Relaxed structures: HfZr2TiN4

The Ti and Zr atoms of HfZr2TiN4 were arranged in different patterns on the sites that they share. All patterns used one cell of 16 atoms with 6 of these sites, and the atoms and the lattice relaxed.

HfZr2TiN4 (Imma), Imma order with 46% unlike pairs, relaxed in PBE (VASP):
{"group": "Imma", "cell": {"a": 6.365, "b": 6.38, "c": 9.007}, "sites": [["Hf", "4d", 0.25, 0.25, 0.75], ["N", "8h", 0, 0.0055, 0.7449], ["N", "8i", 0.24, 0.25, 0.5026], ["Ti", "4b", 0, 0, 0.5], ["Zr", "4a", 0, 0, 0], ["Zr", "4c", 0.25, 0.25, 0.25]]}

HfZr2TiN4 (P2/m), relaxed in PBE (VASP):
{"group": "P2/m", "cell": {"a": 5.506, "b": 3.187, "c": 5.526, "beta": 109.45}, "sites": [["Hf", "1a", 0, 0, 0], ["N", "2m", 0.2575, 0, 0.7628], ["N", "2n", 0.2495, 0.5, 0.2393], ["Ti", "1e", 0.5, 0.5, 0], ["Zr", "1f", 0, 0.5, 0.5], ["Zr", "1g", 0.5, 0, 0.5]]}
